Relaxed structures: C11H20N2O3

Hydrostatic pressure was applied to C11H20N2O3. The atoms and the lattice relaxed at each pressure.

C11H20N2O3 (P1), at 2 GPa, relaxed in r2SCAN+D3(BJ):
36
Lattice="5.6582 -0.0711 -0.0689 -1.9922 6.507 0.1079 -1.1629 -0.2628 7.1968" pbc="T T T"
H 4.346 -0.006 0.047
H 2.213 1.446 -0.004
H 1.317 0.141 0.787
H 3.504 2.839 0.783
H 1.435 5.217 0.958
H 3.926 4.461 1.305
H 0.539 3.232 1.536
H -0.141 1.608 1.559
C 3.547 3.501 1.646
H 3.065 0.803 2.021
H 2.563 3.665 2.067
C 0.088 2.473 2.174
C -1.188 3.018 2.775
H 0.795 2.176 2.943
C 3.218 0.746 3.097
C 2.137 6.056 3.496
H 2.244 0.588 3.56
N 3.779 1.984 3.562
H 0.105 4.502 3.608
O 1.598 4.927 3.645
O -2.289 6.335 3.599
H -1.543 4.926 3.681
N -0.868 4.104 3.765
C 3.843 2.253 4.878
C -0.953 3.546 5.133
H 0.044 3.209 5.438
H -0.367 6.192 5.444
H 3.135 4.748 5.68
O 3.306 1.613 5.77
C -1.539 4.523 6.115
C -0.678 5.746 6.39
H -0.414 0.536 6.454
H 1.163 4.623 6.671
C 0.48 0.272 7.016
H -1.695 3.966 7.035
C 0.558 5.369 7.186

C11H20N2O3 (P1), at 2 GPa, relaxed in r2SCAN+D4:
36
Lattice="5.6685 -0.0716 -0.0664 -1.9964 6.5083 0.1041 -1.1616 -0.2663 7.2194" pbc="T T T"
H 4.355 -0.008 0.043
H 2.221 1.444 -0.005
H 1.32 0.141 0.786
H 3.522 2.843 0.79
H 1.433 5.222 0.952
H 3.938 4.466 1.317
H 0.538 3.23 1.545
H -0.141 1.605 1.574
C 3.559 3.504 1.654
H 3.078 0.8 2.032
H 2.573 3.665 2.07
C 0.088 2.473 2.186
C -1.191 3.018 2.784
H 0.795 2.178 2.956
C 3.224 0.744 3.11
C 2.137 6.055 3.508
H 2.247 0.588 3.567
N 3.785 1.984 3.572
H 0.1 4.503 3.618
O -2.299 6.332 3.617
H -1.548 4.925 3.691
O 1.596 4.927 3.656
N -0.872 4.104 3.776
C 3.851 2.25 4.889
C -0.955 3.543 5.145
H 0.042 3.206 5.448
H -0.36 6.187 5.461
H 3.146 4.747 5.7
O 3.317 1.605 5.779
C -1.538 4.519 6.13
C -0.676 5.743 6.406
H -0.406 0.533 6.475
H 1.164 4.617 6.688
C 0.487 0.267 7.038
H -1.694 3.961 7.05
C 0.56 5.366 7.202

C11H20N2O3 (P1), at 4 GPa, relaxed in r2SCAN+D3(BJ):
36
Lattice="5.532 -0.0693 -0.0793 -1.9466 6.447 0.1284 -1.1524 -0.2355 6.9973" pbc="T T T"
H 2.149 1.476 0.011
H 4.302 0.008 0.078
H 3.443 2.872 0.66
H 1.241 0.17 0.787
H 1.407 5.193 1.007
H 3.769 4.481 1.287
H 0.524 3.189 1.409
H -0.148 1.568 1.47
C 3.436 3.483 1.559
H 3 0.776 1.912
H 2.442 3.573 1.969
C 0.094 2.438 2.068
C -1.167 2.989 2.685
H 0.818 2.156 2.826
C 3.127 0.719 2.99
H 2.146 0.547 3.43
C 2.12 6.001 3.421
N 3.668 1.963 3.46
H 0.162 4.437 3.531
O -2.186 6.313 3.51
H -1.471 4.905 3.584
O 1.626 4.858 3.609
N -0.825 4.063 3.672
C 3.704 2.249 4.77
C -0.941 3.516 5.039
H -0.354 6.167 5.287
H 0.042 3.159 5.364
H 3.02 4.727 5.543
O 3.132 1.633 5.657
C -1.527 4.514 5.993
H -0.449 0.583 6.244
C -0.671 5.741 6.237
H 1.146 4.602 6.529
C 0.434 0.328 6.824
H -1.677 3.987 6.928
C 0.555 5.363 7.038

C11H20N2O3 (P1), at 4 GPa, relaxed in rVV10:
36
Lattice="5.5517 -0.0669 -0.1716 -1.9507 6.5487 0.1947 -1.2733 -0.2025 6.969" pbc="T T T"
H 4.27 0.122 0.035
H 3.396 2.872 0.599
H 1.203 0.185 0.742
H 1.469 5.304 0.997
H 3.768 4.497 1.187
H -0.133 1.62 1.468
H 0.531 3.262 1.462
C 3.419 3.506 1.491
H 2.906 0.821 1.859
H 2.428 3.629 1.924
C 0.092 2.483 2.096
C -1.187 3.016 2.713
C 3.1 0.737 2.933
H 0.812 2.184 2.864
C 2.103 6.101 3.348
H 2.141 0.559 3.431
N 3.671 1.981 3.409
O -2.21 6.394 3.429
H 0.139 4.487 3.572
H -1.496 4.964 3.57
O 1.607 4.95 3.577
N -0.856 4.114 3.705
C 3.622 2.324 4.717
C -1.025 3.59 5.091
H -0.526 6.309 5.252
H -0.048 3.228 5.454
H 2.917 4.789 5.474
O 2.971 1.751 5.596
C -1.632 4.617 6.019
H -0.631 0.581 6.149
C -0.808 5.886 6.223
H 1.1 4.867 6.46
C 0.267 0.365 6.735
H 0.806 1.306 6.895
H -1.759 4.116 6.98
C 0.457 5.568 7.007

C11H20N2O3 (P1), at 4 GPa, relaxed in r2SCAN+D4:
36
Lattice="5.5425 -0.0688 -0.0771 -1.9497 6.4498 0.1233 -1.1515 -0.2407 7.0143" pbc="T T T"
H 2.157 1.475 0.01
H 4.308 0.009 0.075
H 3.454 2.873 0.666
H 1.249 0.17 0.788
H 1.412 5.195 1.001
H 3.78 4.482 1.291
H 0.524 3.186 1.415
H -0.152 1.567 1.477
C 3.446 3.485 1.565
H 3.006 0.775 1.921
H 2.45 3.575 1.972
C 0.092 2.437 2.075
C -1.17 2.989 2.69
H 0.815 2.152 2.833
C 3.134 0.72 3
H 2.153 0.55 3.441
C 2.122 6.002 3.429
N 3.675 1.964 3.467
H 0.159 4.44 3.535
O -2.194 6.313 3.52
H -1.476 4.904 3.591
O 1.624 4.861 3.612
N -0.828 4.064 3.678
C 3.716 2.247 4.778
C -0.94 3.515 5.045
H -0.352 6.164 5.298
H 0.044 3.159 5.368
H 3.032 4.725 5.558
O 3.149 1.628 5.665
C -1.525 4.511 6.003
C -0.668 5.738 6.248
H -0.442 0.579 6.263
H 1.151 4.6 6.539
C 0.441 0.322 6.842
H -1.673 3.981 6.938
C 0.559 5.36 7.048
